Relaxed structures: Ni3In

In Ni3In, one Ni atom in 24 was replaced by Ca or Sc. All runs used one cell of 32 atoms, in which the atoms and the lattice relaxed.

Ca substituting for Ni in Ni3In (Pm-3m), 1 in 24, spin-polarized, relaxed in r2SCAN:
{"group": "P4/mmm", "cell": {"a": 7.567, "c": 7.343}, "sites": [["Ca", "1a", 0, 0, 0], ["In", "4j", 0.265, 0.265, 0], ["In", "4k", 0.2454, 0.2454, 0.5], ["Ni", "1b", 0, 0, 0.5], ["Ni", "1c", 0.5, 0.5, 0], ["Ni", "1d", 0.5, 0.5, 0.5], ["Ni", "2e", 0, 0.5, 0.5], ["Ni", "2f", 0, 0.5, 0], ["Ni", "8s", 0, 0.2716, 0.2512], ["Ni", "8t", 0.2533, 0.5, 0.2594]]}

Ca substituting for Ni in Ni3In (Pm-3m), 1 in 24, spin-polarized, relaxed in PBEsol:
{"group": "P4/mmm", "cell": {"a": 7.536, "c": 7.301}, "sites": [["Ca", "1a", 0, 0, 0], ["In", "4j", 0.2644, 0.2644, 0], ["In", "4k", 0.2454, 0.2454, 0.5], ["Ni", "1b", 0, 0, 0.5], ["Ni", "1c", 0.5, 0.5, 0], ["Ni", "1d", 0.5, 0.5, 0.5], ["Ni", "2e", 0, 0.5, 0.5], ["Ni", "2f", 0, 0.5, 0], ["Ni", "8s", 0, 0.2721, 0.2502], ["Ni", "8t", 0.2542, 0.5, 0.2587]]}

Ca substituting for Ni in Ni3In (Pm-3m), 1 in 24, spin-polarized, relaxed in r2SCAN+rVV10:
{"group": "P4/mmm", "cell": {"a": 7.532, "c": 7.318}, "sites": [["Ca", "1a", 0, 0, 0], ["In", "4j", 0.2646, 0.2646, 0], ["In", "4k", 0.2457, 0.2457, 0.5], ["Ni", "1b", 0, 0, 0.5], ["Ni", "1c", 0.5, 0.5, 0], ["Ni", "1d", 0.5, 0.5, 0.5], ["Ni", "2e", 0, 0.5, 0.5], ["Ni", "2f", 0, 0.5, 0], ["Ni", "8s", 0, 0.2702, 0.2513], ["Ni", "8t", 0.2531, 0.5, 0.259]]}

Sc substituting for Ni in Ni3In (Pm-3m), 1 in 24, spin-polarized, relaxed in r2SCAN:
{"group": "P4/mmm", "cell": {"a": 7.522, "c": 7.323}, "sites": [["In", "4j", 0.2635, 0.2635, 0], ["In", "4k", 0.2458, 0.2458, 0.5], ["Ni", "1b", 0, 0, 0.5], ["Ni", "1c", 0.5, 0.5, 0], ["Ni", "1d", 0.5, 0.5, 0.5], ["Ni", "2e", 0, 0.5, 0.5], ["Ni", "2f", 0, 0.5, 0], ["Ni", "8s", 0, 0.2582, 0.2465], ["Ni", "8t", 0.2505, 0.5, 0.2583], ["Sc", "1a", 0, 0, 0]]}

Sc substituting for Ni in Ni3In (Pm-3m), 1 in 24, spin-polarized, relaxed in PBEsol:
{"group": "P4/mmm", "cell": {"a": 7.496, "c": 7.275}, "sites": [["In", "4j", 0.263, 0.263, 0], ["In", "4k", 0.2459, 0.2459, 0.5], ["Ni", "1b", 0, 0, 0.5], ["Ni", "1c", 0.5, 0.5, 0], ["Ni", "1d", 0.5, 0.5, 0.5], ["Ni", "2e", 0, 0.5, 0.5], ["Ni", "2f", 0, 0.5, 0], ["Ni", "8s", 0, 0.2581, 0.2457], ["Ni", "8t", 0.2509, 0.5, 0.2578], ["Sc", "1a", 0, 0, 0]]}

Sc substituting for Ni in Ni3In (Pm-3m), 1 in 24, spin-polarized, relaxed in r2SCAN+rVV10:
{"group": "P4/mmm", "cell": {"a": 7.492, "c": 7.294}, "sites": [["In", "4j", 0.2633, 0.2633, 0], ["In", "4k", 0.2459, 0.2459, 0.5], ["Ni", "1b", 0, 0, 0.5], ["Ni", "1c", 0.5, 0.5, 0], ["Ni", "1d", 0.5, 0.5, 0.5], ["Ni", "2e", 0, 0.5, 0.5], ["Ni", "2f", 0, 0.5, 0], ["Ni", "8s", 0, 0.2581, 0.2466], ["Ni", "8t", 0.2505, 0.5, 0.2581], ["Sc", "1a", 0, 0, 0]]}
